Relaxed structures: UCoGa5

Biaxial strain was applied to UCoGa5 in the (001) plane. Positive strain is tensile. The atoms and the rest of the lattice relaxed, so that the only stress is the imposed one.

UCoGa5 (P4/mmm), relaxed in TM (VASP):
{"group": "P4/mmm", "cell": {"a": 4.172, "c": 6.589}, "sites": [["Co", "1b", 0, 0, 0.5], ["Ga", "1c", 0.5, 0.5, 0], ["Ga", "4i", 0, 0.5, 0.3069], ["U", "1a", 0, 0, 0]]}

UCoGa5 (P4/mmm), relaxed in r2SCAN+rVV10+SOC (our DFT code):
{"group": "P4/mmm", "cell": {"a": 4.187, "c": 6.611}, "sites": [["Co", "1b", 0, 0, 0.5], ["Ga", "1c", 0.5, 0.5, 0], ["Ga", "4i", 0, 0.5, 0.3077], ["U", "1a", 0, 0, 0]]}

UCoGa5 (P4/mmm), +0.5% biaxial strain in the (001) plane, relaxed in r2SCAN (our DFT code):
{"group": "P4/mmm", "cell": {"a": 4.223, "c": 6.605}, "sites": [["Co", "1b", 0, 0, 0.5], ["Ga", "1c", 0.5, 0.5, 0], ["Ga", "4i", 0, 0.5, 0.3073], ["U", "1a", 0, 0, 0]]}

UCoGa5 (P4/mmm), +0.5% biaxial strain in the (001) plane, relaxed in PBEsol (our DFT code):
{"group": "P4/mmm", "cell": {"a": 4.199, "c": 6.57}, "sites": [["Co", "1b", 0, 0, 0.5], ["Ga", "1c", 0.5, 0.5, 0], ["Ga", "4i", 0, 0.5, 0.3059], ["U", "1a", 0, 0, 0]]}

UCoGa5 (P4/mmm), +0.5% biaxial strain in the (001) plane, relaxed in LDA (our DFT code):
{"group": "P4/mmm", "cell": {"a": 4.161, "c": 6.514}, "sites": [["Co", "1b", 0, 0, 0.5], ["Ga", "1c", 0.5, 0.5, 0], ["Ga", "4i", 0, 0.5, 0.3064], ["U", "1a", 0, 0, 0]]}

UCoGa5 (P4/mmm), +0.5% biaxial strain in the (001) plane, relaxed in TM (VASP):
{"group": "P4/mmm", "cell": {"a": 4.194, "c": 6.565}, "sites": [["Co", "1b", 0, 0, 0.5], ["Ga", "1c", 0.5, 0.5, 0], ["Ga", "4i", 0, 0.5, 0.3069], ["U", "1a", 0, 0, 0]]}

UCoGa5 (P4/mmm), +0.5% biaxial strain in the (001) plane, relaxed in r2SCAN+rVV10+SOC (our DFT code):
{"group": "P4/mmm", "cell": {"a": 4.208, "c": 6.588}, "sites": [["Co", "1b", 0, 0, 0.5], ["Ga", "1c", 0.5, 0.5, 0], ["Ga", "4i", 0, 0.5, 0.3074], ["U", "1a", 0, 0, 0]]}

UCoGa5 (P4/mmm), +0.5% biaxial strain in the (001) plane, relaxed in HSE06 (our DFT code):
{"group": "P4/mmm", "cell": {"a": 4.214, "c": 6.599}, "sites": [["Co", "1b", 0, 0, 0.5], ["Ga", "1c", 0.5, 0.5, 0], ["Ga", "4i", 0, 0.5, 0.3068], ["U", "1a", 0, 0, 0]]}

UCoGa5 (P4/mmm), +1% biaxial strain in the (001) plane, relaxed in r2SCAN (our DFT code):
{"group": "P4/mmm", "cell": {"a": 4.244, "c": 6.583}, "sites": [["Co", "1b", 0, 0, 0.5], ["Ga", "1c", 0.5, 0.5, 0], ["Ga", "4i", 0, 0.5, 0.307], ["U", "1a", 0, 0, 0]]}

UCoGa5 (P4/mmm), +1% biaxial strain in the (001) plane, relaxed in PBEsol (our DFT code):
{"group": "P4/mmm", "cell": {"a": 4.22, "c": 6.549}, "sites": [["Co", "1b", 0, 0, 0.5], ["Ga", "1c", 0.5, 0.5, 0], ["Ga", "4i", 0, 0.5, 0.3056], ["U", "1a", 0, 0, 0]]}

UCoGa5 (P4/mmm), +1% biaxial strain in the (001) plane, relaxed in LDA (our DFT code):
{"group": "P4/mmm", "cell": {"a": 4.181, "c": 6.492}, "sites": [["Co", "1b", 0, 0, 0.5], ["Ga", "1c", 0.5, 0.5, 0], ["Ga", "4i", 0, 0.5, 0.3061], ["U", "1a", 0, 0, 0]]}

UCoGa5 (P4/mmm), +1% biaxial strain in the (001) plane, relaxed in TM (VASP):
{"group": "P4/mmm", "cell": {"a": 4.215, "c": 6.542}, "sites": [["Co", "1b", 0, 0, 0.5], ["Ga", "1c", 0.5, 0.5, 0], ["Ga", "4i", 0, 0.5, 0.3066], ["U", "1a", 0, 0, 0]]}

UCoGa5 (P4/mmm), +1% biaxial strain in the (001) plane, relaxed in r2SCAN+rVV10+SOC (our DFT code):
{"group": "P4/mmm", "cell": {"a": 4.229, "c": 6.566}, "sites": [["Co", "1b", 0, 0, 0.5], ["Ga", "1c", 0.5, 0.5, 0], ["Ga", "4i", 0, 0.5, 0.3072], ["U", "1a", 0, 0, 0]]}

UCoGa5 (P4/mmm), +1% biaxial strain in the (001) plane, relaxed in HSE06 (our DFT code):
{"group": "P4/mmm", "cell": {"a": 4.234, "c": 6.575}, "sites": [["Co", "1b", 0, 0, 0.5], ["Ga", "1c", 0.5, 0.5, 0], ["Ga", "4i", 0, 0.5, 0.3064], ["U", "1a", 0, 0, 0]]}

UCoGa5 (P4/mmm), +1.5% biaxial strain in the (001) plane, relaxed in r2SCAN (our DFT code):
{"group": "P4/mmm", "cell": {"a": 4.265, "c": 6.561}, "sites": [["Co", "1b", 0, 0, 0.5], ["Ga", "1c", 0.5, 0.5, 0], ["Ga", "4i", 0, 0.5, 0.3067], ["U", "1a", 0, 0, 0]]}

UCoGa5 (P4/mmm), +1.5% biaxial strain in the (001) plane, relaxed in PBEsol (our DFT code):
{"group": "P4/mmm", "cell": {"a": 4.241, "c": 6.527}, "sites": [["Co", "1b", 0, 0, 0.5], ["Ga", "1c", 0.5, 0.5, 0], ["Ga", "4i", 0, 0.5, 0.3054], ["U", "1a", 0, 0, 0]]}

UCoGa5 (P4/mmm), +1.5% biaxial strain in the (001) plane, relaxed in LDA (our DFT code):
{"group": "P4/mmm", "cell": {"a": 4.202, "c": 6.469}, "sites": [["Co", "1b", 0, 0, 0.5], ["Ga", "1c", 0.5, 0.5, 0], ["Ga", "4i", 0, 0.5, 0.3058], ["U", "1a", 0, 0, 0]]}

UCoGa5 (P4/mmm), +1.5% biaxial strain in the (001) plane, relaxed in TM (VASP):
{"group": "P4/mmm", "cell": {"a": 4.236, "c": 6.518}, "sites": [["Co", "1b", 0, 0, 0.5], ["Ga", "1c", 0.5, 0.5, 0], ["Ga", "4i", 0, 0.5, 0.3057], ["U", "1a", 0, 0, 0]]}

UCoGa5 (P4/mmm), +1.5% biaxial strain in the (001) plane, relaxed in r2SCAN+rVV10+SOC (our DFT code):
{"group": "P4/mmm", "cell": {"a": 4.25, "c": 6.544}, "sites": [["Co", "1b", 0, 0, 0.5], ["Ga", "1c", 0.5, 0.5, 0], ["Ga", "4i", 0, 0.5, 0.3069], ["U", "1a", 0, 0, 0]]}

UCoGa5 (P4/mmm), +1.5% biaxial strain in the (001) plane, relaxed in HSE06 (our DFT code):
{"group": "P4/mmm", "cell": {"a": 4.255, "c": 6.553}, "sites": [["Co", "1b", 0, 0, 0.5], ["Ga", "1c", 0.5, 0.5, 0], ["Ga", "4i", 0, 0.5, 0.3061], ["U", "1a", 0, 0, 0]]}

UCoGa5 (P4/mmm), +1.5% biaxial strain in the (001) plane, other dimensions held, relaxed in r2SCAN (our DFT code):
{"group": "P4/mmm", "cell": {"a": 4.265, "c": 6.628}, "sites": [["Co", "1b", 0, 0, 0.5], ["Ga", "1c", 0.5, 0.5, 0], ["Ga", "4i", 0, 0.5, 0.3073], ["U", "1a", 0, 0, 0]]}

UCoGa5 (P4/mmm), +1.5% biaxial strain in the (001) plane, other dimensions held, relaxed in PBEsol (our DFT code):
{"group": "P4/mmm", "cell": {"a": 4.241, "c": 6.593}, "sites": [["Co", "1b", 0, 0, 0.5], ["Ga", "1c", 0.5, 0.5, 0], ["Ga", "4i", 0, 0.5, 0.3059], ["U", "1a", 0, 0, 0]]}

UCoGa5 (P4/mmm), +1.5% biaxial strain in the (001) plane, other dimensions held, relaxed in LDA (our DFT code):
{"group": "P4/mmm", "cell": {"a": 4.202, "c": 6.538}, "sites": [["Co", "1b", 0, 0, 0.5], ["Ga", "1c", 0.5, 0.5, 0], ["Ga", "4i", 0, 0.5, 0.3064], ["U", "1a", 0, 0, 0]]}

UCoGa5 (P4/mmm), +1.5% biaxial strain in the (001) plane, other dimensions held, relaxed in TM (VASP):
{"group": "P4/mmm", "cell": {"a": 4.236, "c": 6.587}, "sites": [["Co", "1b", 0, 0, 0.5], ["Ga", "1c", 0.5, 0.5, 0], ["Ga", "4i", 0, 0.5, 0.3064], ["U", "1a", 0, 0, 0]]}

UCoGa5 (P4/mmm), +1.5% biaxial strain in the (001) plane, other dimensions held, relaxed in r2SCAN+rVV10+SOC (our DFT code):
{"group": "P4/mmm", "cell": {"a": 4.25, "c": 6.61}, "sites": [["Co", "1b", 0, 0, 0.5], ["Ga", "1c", 0.5, 0.5, 0], ["Ga", "4i", 0, 0.5, 0.3075], ["U", "1a", 0, 0, 0]]}

UCoGa5 (P4/mmm), +1.5% biaxial strain in the (001) plane, other dimensions held, relaxed in HSE06 (our DFT code):
{"group": "P4/mmm", "cell": {"a": 4.255, "c": 6.622}, "sites": [["Co", "1b", 0, 0, 0.5], ["Ga", "1c", 0.5, 0.5, 0], ["Ga", "4i", 0, 0.5, 0.3067], ["U", "1a", 0, 0, 0]]}
